Relaxed structures: Hf3ZrS5Se3

In Hf3ZrS5Se3, every Zr atom was replaced by Ti or Sn. Each began in the structure of Hf3ZrS5Se3, and the atoms and the lattice relaxed within its symmetry.

Hf3ZrS5Se3 (P3m1), relaxed in rev-vdW-DF2 (VASP):
{"group": "P3m1", "cell": {"a": 3.663, "c": 23.818}, "sites": [["Hf", "1a", 0, 0, 0.5052], ["Hf", "1a", 0, 0, 0.7484], ["Hf", "1a", 0, 0, 0.9905], ["S", "1b", "1/3", "2/3", 0.5653], ["S", "1b", "1/3", "2/3", 0.8085], ["S", "1c", "2/3", "1/3", 0.4451], ["S", "1c", "2/3", "1/3", 0.6884], ["S", "1c", "2/3", "1/3", 0.9315], ["Se", "1b", "1/3", "2/3", 0.0592], ["Se", "1b", "1/3", "2/3", 0.3216], ["Se", "1c", "2/3", "1/3", 0.1837], ["Zr", "1a", 0, 0, 0.2526]]}

Hf3TiS5Se3 (P3m1), relaxed in r2SCAN+D3(BJ) (VASP):
{"group": "P3m1", "cell": {"a": 3.619, "c": 23.806}, "sites": [["Hf", "1a", 0, 0, 0.5022], ["Hf", "1a", 0, 0, 0.7485], ["Hf", "1a", 0, 0, 0.9936], ["S", "1b", "1/3", "2/3", 0.5624], ["S", "1b", "1/3", "2/3", 0.8087], ["S", "1c", "2/3", "1/3", 0.442], ["S", "1c", "2/3", "1/3", 0.6883], ["S", "1c", "2/3", "1/3", 0.9344], ["Se", "1b", "1/3", "2/3", 0.062], ["Se", "1b", "1/3", "2/3", 0.3152], ["Se", "1c", "2/3", "1/3", 0.1901], ["Ti", "1a", 0, 0, 0.2526]]}

Hf3TiS5Se3 (P3m1), relaxed in rev-vdW-DF2 (VASP):
{"group": "P3m1", "cell": {"a": 3.608, "c": 23.68}, "sites": [["Hf", "1a", 0, 0, 0.5024], ["Hf", "1a", 0, 0, 0.7485], ["Hf", "1a", 0, 0, 0.9934], ["S", "1b", "1/3", "2/3", 0.5639], ["S", "1b", "1/3", "2/3", 0.81], ["S", "1c", "2/3", "1/3", 0.4408], ["S", "1c", "2/3", "1/3", 0.687], ["S", "1c", "2/3", "1/3", 0.933], ["Se", "1b", "1/3", "2/3", 0.0635], ["Se", "1b", "1/3", "2/3", 0.3164], ["Se", "1c", "2/3", "1/3", 0.1886], ["Ti", "1a", 0, 0, 0.2525]]}

Hf3SnS5Se3 (P3m1), relaxed in rev-vdW-DF2 (VASP):
{"group": "P3m1", "cell": {"a": 3.686, "c": 23.925}, "sites": [["Hf", "1a", 0, 0, 0.5071], ["Hf", "1a", 0, 0, 0.7485], ["Hf", "1a", 0, 0, 0.9886], ["S", "1b", "1/3", "2/3", 0.5665], ["S", "1b", "1/3", "2/3", 0.8078], ["S", "1c", "2/3", "1/3", 0.4477], ["S", "1c", "2/3", "1/3", 0.6891], ["S", "1c", "2/3", "1/3", 0.9304], ["Se", "1b", "1/3", "2/3", 0.0567], ["Se", "1b", "1/3", "2/3", 0.3216], ["Se", "1c", "2/3", "1/3", 0.1833], ["Sn", "1a", 0, 0, 0.2525]]}
